Relaxed structures: Hf2ZrTiO8

In Hf2ZrTiO8, every Ti atom was replaced by Ge or Nb. Each began in the structure of Hf2ZrTiO8, and the atoms and the lattice relaxed within its symmetry.

Hf2ZrTiO8 (Amm2), unstable to distortion according to a learned potential, relaxed in PBEsol (VASP):
{"group": "Amm2", "cell": {"a": 3.523, "b": 7.032, "c": 10.292}, "sites": [["Hf", "4d", 0, 0.2469, 0.25], ["O", "2a", 0, 0, 0.1528], ["O", "2a", 0, 0, 0.3979], ["O", "2a", 0, 0, 0.6511], ["O", "2a", 0, 0, 0.9138], ["O", "4e", 0.5, 0.2393, 0.0942], ["O", "4e", 0.5, 0.244, 0.8477], ["Ti", "2b", 0.5, 0, 0.0009], ["Zr", "2b", 0.5, 0, 0.4996]]}

Hf2ZrGeO8 (Amm2), unstable to distortion according to a learned potential, relaxed in PBEsol (VASP):
{"group": "Amm2", "cell": {"a": 3.567, "b": 6.868, "c": 10.527}, "sites": [["Ge", "2b", 0.5, 0, 0.9918], ["Hf", "4d", 0, 0.2466, 0.2526], ["O", "2a", 0, 0, 0.1659], ["O", "2a", 0, 0, 0.4049], ["O", "2a", 0, 0, 0.6514], ["O", "2a", 0, 0, 0.919], ["O", "4e", 0.5, 0.2281, 0.0872], ["O", "4e", 0.5, 0.237, 0.844], ["Zr", "2b", 0.5, 0, 0.4995]]}
